Relaxed structures: CaTiO3

A uniaxial stress strained CaTiO3 along [100]. Positive strain is tensile. Indices refer to the conventional cell of the ordered crystal (I4/mcm). The atoms and the rest of the lattice relaxed, so that the only stress is the imposed one.

CaTiO3 (I4/mcm), +0.75% uniaxial strain along [100], relaxed in PBE (Quantum ESPRESSO):
{"group": "Ibam", "cell": {"a": 5.4, "b": 5.45, "c": 7.815}, "sites": [["Ca", "4b", 0, 0.5, 0.25], ["O", "4a", 0, 0, 0.25], ["O", "8j", 0.1914, 0.3082, 0.5], ["Ti", "4c", 0, 0, 0]]}

CaTiO3 (I4/mcm), +0.75% uniaxial strain along [100], relaxed in PBEsol (SIESTA):
{"group": "Ibam", "cell": {"a": 5.331, "b": 5.381, "c": 7.754}, "sites": [["Ca", "4b", 0, 0.5, 0.25], ["O", "4a", 0, 0, 0.25], ["O", "8j", 0.1906, 0.3089, 0.5], ["Ti", "4c", 0, 0, 0]]}

CaTiO3 (I4/mcm), +1.5% uniaxial strain along [100], relaxed in PBE (Quantum ESPRESSO):
{"group": "Ibam", "cell": {"a": 5.391, "b": 5.49, "c": 7.801}, "sites": [["Ca", "4b", 0, 0.5, 0.25], ["O", "4a", 0, 0, 0.25], ["O", "8j", 0.1919, 0.3074, 0], ["Ti", "4c", 0, 0, 0]]}

CaTiO3 (I4/mcm), +1.5% uniaxial strain along [100], relaxed in PBEsol (SIESTA):
{"group": "Ibam", "cell": {"a": 5.322, "b": 5.421, "c": 7.741}, "sites": [["Ca", "4b", 0, 0.5, 0.25], ["O", "4a", 0, 0, 0.25], ["O", "8j", 0.1911, 0.3079, 0.5], ["Ti", "4c", 0, 0, 0]]}

CaTiO3 (I4/mcm), +2.25% uniaxial strain along [100], relaxed in PBE (Quantum ESPRESSO):
{"group": "Ibam", "cell": {"a": 5.382, "b": 5.531, "c": 7.788}, "sites": [["Ca", "4b", 0, 0.5, 0.25], ["O", "4a", 0, 0, 0.25], ["O", "8j", 0.1923, 0.3067, 0], ["Ti", "4c", 0, 0, 0]]}

CaTiO3 (I4/mcm), +2.25% uniaxial strain along [100], relaxed in PBEsol (SIESTA):
{"group": "Ibam", "cell": {"a": 5.314, "b": 5.461, "c": 7.728}, "sites": [["Ca", "4b", 0, 0.5, 0.25], ["O", "4a", 0, 0, 0.25], ["O", "8j", 0.1917, 0.307, 0], ["Ti", "4c", 0, 0, 0]]}

CaTiO3 (I4/mcm), +2.25% uniaxial strain along [100], other dimensions held, relaxed in PBE (Quantum ESPRESSO):
{"group": "Ibam", "cell": {"a": 5.409, "b": 5.531, "c": 7.829}, "sites": [["Ca", "4b", 0, 0.5, 0.25], ["O", "4a", 0, 0, 0.25], ["O", "8j", 0.1929, 0.3064, 0], ["Ti", "4c", 0, 0, 0]]}

CaTiO3 (I4/mcm), +2.25% uniaxial strain along [100], other dimensions held, relaxed in PBEsol (SIESTA):
{"group": "Ibam", "cell": {"a": 5.341, "b": 5.461, "c": 7.768}, "sites": [["Ca", "4b", 0, 0.5, 0.25], ["O", "4a", 0, 0, 0.25], ["O", "8j", 0.1923, 0.3067, 0], ["Ti", "4c", 0, 0, 0]]}
